Eu2Au2Cd (P4/mbm)

The starting structure is that of Pr2Au2In (P4/mbm), with Pr replaced by Eu, and In replaced by Cd.

VASP relaxed the atoms and the lattice in PBE+U, with PBE PAW potentials (Cd, Eu, Au), a 520 eV cutoff, Gaussian smearing of 0.1 eV, U = 6 eV on Eu f and 3×3×7 k-points along the computed cell's own vectors. The spins are collinear and spin–orbit coupling is left out, so no moment has an orbital part. An atom's moment is the part within a sphere round it, so the atoms' moments needn't add up to the cell's. In a test, a search of spin orders like the one below ended with antiparallel spins for three in four known antiferromagnets, and with parallel ones for seven in eight ferromagnets.

Computing times, on virtual CPUs of a shared server
Method | k-points | Work | Runs | Total CPU time
PBE+U (VASP) | 3×3×7 | 1 cell of 10 atoms, relaxed | 7 | 18 h
A total includes any relaxation, mostly from another method's geometry, and further runs for band edges, spin states, other properties or references, whose cells and meshes can differ.

The PBE+U formation energy is against the pure elements, each relaxed by the same method, and has no fitted corrections. In a test on known compounds, such values lay typically 0.05 eV per atom from measured enthalpies, and over 0.18 in one case of ten. It doesn't show whether the crystal is stable against other compounds.

The crystal is tetragonal (P4/mbm). Its 10-atom cell in extended XYZ format, in Å:
10
Lattice="8.0929 0 0 0 8.0929 0 0 0 4.2557" pbc="T T T"
Cd 0 0 0
Cd 4.046 4.046 0
Eu 5.441 1.395 2.128
Eu 2.652 6.698 2.128
Eu 1.395 2.652 2.128
Eu 6.698 5.441 2.128
Au 1.035 5.081 0
Au 7.058 3.012 0
Au 5.081 7.058 0
Au 3.012 1.035 0

Spin moments in μB, in the same order of atoms:
PBE+U: 0.00 0.00 6.75 6.75 6.75 6.75 −0.01 −0.01 −0.01 −0.01

Net spin moment of the 10-atom cell: PBE+U gives 28.77 μB
Formation energy: PBE+U gives −0.683 eV/atom
Volume: PBE+U gives 27.87 Å³ per atom

In PBE+U the state given has parallel spins, and no gap or one of under 0.1 eV. Its spins started with sizes of 7 μB on Eu. The crystal was first relaxed from a start with parallel spins, and two other patterns of signs were then tried at that geometry. The first state is the one given. The nearest other had antiparallel spins that cancel, and lay 3 meV per atom of Eu above it. So small a difference leaves the true order open. The relaxation kept the symmetry of the atoms and their starting spins. Any distortions of under 0.02 Å were then averaged out.